Relaxed structures: NbPtS4

Biaxial strain was applied to a sheet of NbPtS4 in its plane. Positive strain is tensile. Only the atoms relaxed in the strained cells.

A sheet of NbPtS4, +1.2% biaxial strain in its plane, relaxed in PBE (Quantum ESPRESSO):
6
Lattice="0 -6.1037 0 3.57 0 0 0 0 15.8496" pbc="T T F"
S 0 -1.99 6.522
S 1.785 -5.129 6.589
Nb 1.785 -3.052 7.925
Pt 0 0 7.925
S 0 -4.113 9.328
S 1.785 -0.975 9.261

A sheet of NbPtS4, +2.4% biaxial strain in its plane, relaxed in PBE (Quantum ESPRESSO):
6
Lattice="0 -6.1761 0 3.6124 0 0 0 0 15.8496" pbc="T T F"
S 0 -2.012 6.547
S 1.806 -5.188 6.616
Nb 1.806 -3.088 7.925
Pt 0 0 7.925
S 1.806 -0.989 9.234
S 0 -4.164 9.303

A sheet of NbPtS4, +4.8% biaxial strain in its plane, relaxed in PBE (Quantum ESPRESSO):
6
Lattice="0 -6.3209 0 3.697 0 0 0 0 15.8496" pbc="T T F"
S 0 -2.057 6.601
S 1.849 -5.302 6.67
Nb 1.849 -3.16 7.925
Pt 0 0 7.925
S 0 -4.264 9.249
S 1.849 -1.019 9.179
